Crystal record: HfNb3C4 (Pm-3m)

This crystal was built from HfC (Fm-3m) by replacing 75% of the Hf by Nb in an ordered pattern.

Method
The geometry is from PBEsol (VASP, 520 eV cutoff) under symmetry constraints. Values from the machine-learned potential PET-OMAD-S follow a separate relaxation.

Computing times, on virtual CPUs of a shared server
Method | k-points | One run
PBEsol (VASP) | 9×9×9 | 71 s on 1 CPU
PET-OMAD-S | n/a | under 1 s on 1 CPU
One run is the wall time to compute the 8-atom cell from scratch, at fixed geometry with those k-points, plus any analysis of its bands, orbitals and charges, which differs between methods.

PBEsol: This metal's shear constants change too much with the k-mesh or smearing to give. The formation energy's elemental references include diamond-cubic C. The thermal expansion is from quasi-harmonic theory to first order, for the perfect crystal. Against 85 measured crystals, PBEsol's mean coefficient was typically 8% off in insulators and 12% in metals, mostly too low, and one time in ten a quarter off or more. The phonons were computed in supercells, with k-meshes of their own and a smearing of 0.3 eV. The learned potential's expansion is only a rough guide: typically 10% off PBEsol's, and at times a third or more. A metal's electrons add a small part, which the learned potential leaves out. The heat capacity is that of harmonic phonons and any free electrons at the static lattice, with the work of expansion. Against 97 measured crystals, PBEsol's heat capacity was typically 1.5% off, and one time in ten 5% or more.

Structure
The crystal is cubic (Pm-3m). Its primitive cell in extended XYZ format, in Å:
8
Lattice="0 0 4.4831 4.4831 0 0 0 4.4831 0" pbc="T T T"
C 2.242 2.242 2.242
C 0 0 2.242
C 2.242 0 0
C 0 2.242 0
Nb 0 0 0
Nb 2.242 2.242 0
Nb 2.242 0 2.242
Hf 0 2.242 2.242

Properties
Method | Formation energy (eV/atom) | Volume per atom (Å³) | Mean linear thermal expansion coefficient at 300 K (10⁻⁶/K) | Heat capacity at constant pressure at 300 K (J/(K·mol of atoms))
PBEsol | −0.746 | 11.26 | 5.41 | 18.7
PET-OMAD-S | −0.741 | 11.29 | 6.52 | 18.9

It has no band gap in PBEsol, and the states at the Fermi level are mainly Nb d.

Stability
At 0 K, PBEsol finds no imaginary vibration at the zone centre.